Relaxed structures: SnSi7

One point defect at a time was put into SnSi7: Sn-on-Si antisite (site 1 of 4); Sn-on-Si antisite (site 2 of 4); Si vacancy (site 3 of 4). The perfect cell has 32 atoms. Its lattice was held, and the atoms relaxed.

A neutral Sn-on-Si antisite (site 1 of 4) in SnSi7 (P-4m2), 32-atom cell, relaxed in PBE (GPAW):
32
Lattice="0 7.9318 0 -7.9318 0 0 3.9659 3.9659 11.2671" pbc="T T T"
Si -7.905 0.026 0.03
Si -3.993 0.026 0.03
Si -7.905 3.94 0.03
Si -3.993 3.94 0.03
Si -3.981 5.949 1.325
Si 0.015 5.949 1.325
Si -3.998 1.983 1.392
Si 0.032 1.983 1.392
Si -1.983 5.949 2.62
Si -1.983 1.983 2.688
Si -5.949 5.949 2.691
Si -5.949 1.983 2.752
Si -5.949 3.98 4.035
Si -1.983 4.001 3.958
Si -5.949 7.918 4.035
Si -1.983 7.897 3.958
Sn -3.934 4.006 5.604
Sn -0.032 4.006 5.604
Sn -3.934 7.891 5.604
Sn -0.032 7.891 5.604
Si -3.828 9.915 7.138
Si -0.138 9.915 7.138
Si -3.966 5.949 7.274
Si 0 5.949 7.274
Si -1.983 5.949 8.581
Si 1.983 5.949 8.599
Si -1.983 9.915 8.579
Sn 1.983 9.915 8.557
Si -1.983 3.974 9.919
Si -1.983 7.923 9.919
Si 1.983 4.078 10.028
Si 1.983 7.819 10.028

A neutral Sn-on-Si antisite (site 2 of 4) in SnSi7 (P-4m2), 32-atom cell, relaxed in PBE (GPAW):
32
Lattice="0 7.9318 0 -7.9318 0 0 3.9659 3.9659 11.2671" pbc="T T T"
Si 0 0.033 0.049
Si 0 3.933 0.049
Si -3.966 1.983 1.337
Si -3.966 5.949 1.282
Si 0 5.949 1.346
Si 0 1.983 1.406
Si -5.914 5.949 2.642
Si -2.018 5.949 2.642
Si -5.932 1.983 2.702
Si -2 1.983 2.702
Si -5.909 3.988 3.982
Si -2.023 3.988 3.982
Si -5.909 7.909 3.982
Si -2.023 7.909 3.982
Sn 0 4.075 5.517
Sn 0 7.823 5.517
Sn -3.966 3.967 5.651
Sn -3.966 7.93 5.651
Si 0 5.949 7.248
Sn 0 9.915 7.247
Si -3.966 5.949 7.258
Si -3.966 9.915 7.27
Si -1.988 5.949 8.571
Si 1.988 5.949 8.571
Si -2.099 9.915 8.686
Si 2.099 9.915 8.686
Si -2.009 3.993 9.954
Si 2.009 3.993 9.954
Si -2.009 7.904 9.954
Si 2.009 7.904 9.954
Si 0 3.978 11.248
Si 0 7.92 11.248

A neutral Si vacancy (site 3 of 4) in SnSi7 (P-4m2), 32-atom cell, relaxed in PBE (GPAW):
{"group": "I-4m2", "cell": {"a": 7.932, "c": 22.534}, "sites": [["Si", "2b", 0, 0, 0.5], ["Si", "4f", 0, 0.5, 0.5017], ["Si", "8i", 0, 0.2431, 0.0527], ["Si", "8i", 0, 0.2474, 0.8221], ["Si", "8i", 0, 0.2498, 0.5602], ["Si", "8i", 0, 0.2543, 0.3244], ["Si", "16j", 0.2444, 0.2472, 0.1169], ["Sn", "2c", 0, 0.5, 0.25], ["Sn", "2d", 0, 0.5, 0.75], ["Sn", "4e", 0, 0, 0.2524]]}
